Relaxed structures: ZnTe

In ZnTe, one Zn atom in 16 was replaced by B or Al. All runs used one cell of 32 atoms, in which the atoms and the lattice relaxed.

B substituting for Zn in ZnTe (F-43m), 1 in 16, relaxed in PBE (GPAW):
{"group": "I-43m", "cell": {"a": 12.265}, "sites": [["B", "2a", 0, 0, 0], ["Te", "8c", 0.1112, 0.1112, 0.1112], ["Te", "24g", 0.1232, 0.3725, 0.3725], ["Zn", "6b", 0, 0, 0.5], ["Zn", "24g", 0.0034, 0.2461, 0.7539]]}
